Monoclinic TiGa2F8 from first principles

The starting structure is a calculated one from the Alexandria database (agm003513913).

How was it computed?
HSE06: hybrid DFT (our DFT code), gave the structure
r2SCAN: meta-GGA DFT (our DFT code), relaxed for itself
r2SCAN+SOC: meta-GGA DFT (our DFT code), at the HSE06 geometry
HISS+SOC: hybrid DFT (our DFT code), at the HSE06 geometry

Computing times, on virtual CPUs of a shared AMD EPYC server
Method | k-points | One run
HSE06 (our DFT code) | 5×5×5 | 81 s on 2 CPUs
HSE06 (VASP) | 3×3×3 | not given
r2SCAN (our DFT code) | 5×5×5 | 35 s on 1 CPU
r2SCAN+SOC (our DFT code) | 5×5×5 | 52 s on 2 CPUs
HISS+SOC (our DFT code) | 3×3×3 | 3.9 min on 2 CPUs
One run is the wall time to compute the 11-atom cell from scratch, at fixed geometry with those k-points, plus any analysis of its bands, orbitals and charges, which differs between methods. Semilocal runs correct the energies, forces and stresses of HSE06 (VASP) and HISS+SOC (our DFT code) for a coarse k-mesh, and a single run's time leaves them out.

HISS is a doubly range-separated hybrid on PBE, with exact exchange only at middle range.

Where are the atoms?
data_TiGa2F8
_symmetry_space_group_name_H-M 'C2/m'
_symmetry_Int_Tables_number 12
_cell_length_a 8.425
_cell_length_b 6.879
_cell_length_c 5.185
_cell_angle_alpha 90
_cell_angle_beta 91.07
_cell_angle_gamma 90
loop_
_atom_site_label
_atom_site_fract_x
_atom_site_fract_y
_atom_site_fract_z
F1 0.7934 0 0.1246
F2 0.3627 0 0.4461
F3 0.0581 0.196 0.2333
Ti1 0 0 0
Ga1 0.5519 0 0.2195

Ti has 6 F at 1.87 Å.

What does the calculation predict?
Property | HSE06 | r2SCAN | r2SCAN+SOC | HISS+SOC
Band gap (eV) | 3.45 | 2.26 | 2.48 | 3.93
Formation energy (eV/atom) | −2.932 | −3.031 | n/a | n/a
Volume per atom (Å³) | 13.66 | 13.27 | n/a | n/a
Harmonic-mean hole mass (m_e) | n/a | 1.26 | n/a | 1.31

In HSE06 the gap is direct.

What is known of its stability?
At 0 K, PBEsol in our DFT code finds no imaginary vibration at the zone centre, though the machine-learned potential PET-MAD-S 1.6 finds it unstable against strain.